Computed properties of Pb2CoO2Cl2 (I4/mmm)

Pb2CoO2Cl2 was derived from Sr2CoO2Cl2 (I4/mmm) by replacing Sr by Pb.

r2SCAN+rVV10: meta-GGA DFT (VASP), gave the structure
rev-vdW-DF2: plane-wave DFT (VASP), relaxed for itself
v2-sregTM: meta-GGA DFT (VASP), at the r2SCAN+rVV10 geometry

Computing times, on virtual CPUs of a shared Intel Xeon server
Method | k-points | One run
r2SCAN+rVV10 (VASP) | 10×10×10 | not given
rev-vdW-DF2 (VASP) | 10×10×10 | not given
v2-sregTM (VASP) | 10×10×10 | not given
HSE06 (VASP) | 8×8×8 | not given
PBEsol+DMFT (w2dynamics) | 8×8×8 | 11 min on 8 CPUs
One run is the wall time to compute the 7-atom cell from scratch, at fixed geometry with those k-points, plus any analysis of its bands, orbitals and charges, which differs between methods. HSE06 (VASP) takes its exact exchange from every second k-point along each axis. DMFT's k-points and times are for primitive cells, which can have fewer atoms, and one run covers its bands and all the iterations of its loop.

A machine-learned potential finds that this structure, once disturbed, distorts and gains at least 10 meV per atom. r2SCAN+rVV10 tends to overstate a metal's moments. r2SCAN+rVV10 often misses the gap of magnetic compounds like this one. v2-sregTM is a simplified and regularised form of Tao and Mo's meta-GGA. The density of states is a broadened average over interpolated bands, and can be 20% or more from the value at the Fermi level itself. The spins were started parallel, and another order may lie lower.

The crystal is tetragonal (I4/mmm). Its primitive cell in POSCAR format:
Pb2CoO2Cl2
1.0
0 -4.0577 0
-4.0577 0 0
2.0289 -2.0289 -7.6876
O Cl Co Pb
2 2 1 2
Direct
0.5 0 0
0 0.5 0
0.1757 0.8243 0.6486
0.8243 0.1757 0.3514
0 0 0
0.3926 0.6074 0.2148
0.6074 0.3926 0.7852

Formation energy (eV/atom): r2SCAN+rVV10 gives −1.304, rev-vdW-DF2 gives −1.131
Spin moment per atom (μB): r2SCAN+rVV10 gives 0.41, rev-vdW-DF2 gives 0.33, v2-sregTM gives 0.37
Volume per atom (Å³): r2SCAN+rVV10 gives 18.08, rev-vdW-DF2 gives 18.06
Density of states at E_F (states/eV per atom): r2SCAN+rVV10 gives 0.08, rev-vdW-DF2 gives 0.56, v2-sregTM gives 0.15

It has no band gap in r2SCAN+rVV10, and the states at the Fermi level are mainly Co d. Dynamical mean-field theory (PBEsol+DMFT in w2dynamics; U = 8.1 eV and J = 0.88 eV on Co d; a static U of 4 eV on Cl p and 8 eV on O p) describes the paramagnet at 600 K. Such results depend on U and J, and a gap is typically 0.6 eV off. The paramagnet is an insulator, whose gap is set by a wide band with few states. It has a gap of about 1.7 eV and unscreened d moments of up to 2.9 μB.